Relaxed structures: BiAsTe

In BiAsTe, every As atom was replaced by P or Sb. Each began in the structure of BiAsTe, and the atoms and the lattice relaxed within its symmetry.

BiAsTe (Pnma), relaxed in PBEsol (VASP):
{"group": "Pnma", "cell": {"a": 8.206, "b": 4.044, "c": 10.261}, "sites": [["As", "4c", 0.0973, 0.25, 0.5008], ["Bi", "4c", 0.1762, 0.25, 0.7672], ["Te", "4c", 0.0922, 0.25, 0.1346]]}

BiAsTe (Pnma), relaxed in vdW-DF2 (VASP):
{"group": "Pnma", "cell": {"a": 9.01, "b": 4.228, "c": 11.584}, "sites": [["As", "4c", 0.0922, 0.25, 0.4903], ["Bi", "4c", 0.2058, 0.25, 0.7229], ["Te", "4c", 0.0764, 0.25, 0.1368]]}

BiSbTe (Pnma), relaxed in PBEsol (VASP):
{"group": "Pnma", "cell": {"a": 8.202, "b": 4.253, "c": 10.754}, "sites": [["Bi", "4c", 0.1554, 0.25, 0.7842], ["Sb", "4c", 0.1192, 0.25, 0.5057], ["Te", "4c", 0.0928, 0.25, 0.1465]]}

BiSbTe (Pnma), relaxed in vdW-DF2 (VASP):
{"group": "Pnma", "cell": {"a": 9.126, "b": 4.435, "c": 11.89}, "sites": [["Bi", "4c", 0.133, 0.25, 0.7718], ["Sb", "4c", 0.1089, 0.25, 0.5102], ["Te", "4c", 0.0806, 0.25, 0.1559]]}

BiSbTe (Pnma), held on the lattice of BiAsTe, relaxed in r2SCAN (VASP):
{"group": "Pnma", "cell": {"a": 8.531, "b": 4.067, "c": 10.938}, "sites": [["Bi", "4c", 0.1587, 0.25, 0.7761], ["Sb", "4c", 0.1162, 0.25, 0.5044], ["Te", "4c", 0.0804, 0.25, 0.1489]]}

BiSbTe (Pnma), held on the lattice of BiAsTe, relaxed in PBEsol (VASP):
{"group": "Pnma", "cell": {"a": 8.243, "b": 4.026, "c": 10.257}, "sites": [["Bi", "4c", 0.1684, 0.25, 0.7952], ["Sb", "4c", 0.1217, 0.25, 0.5046], ["Te", "4c", 0.0923, 0.25, 0.1423]]}
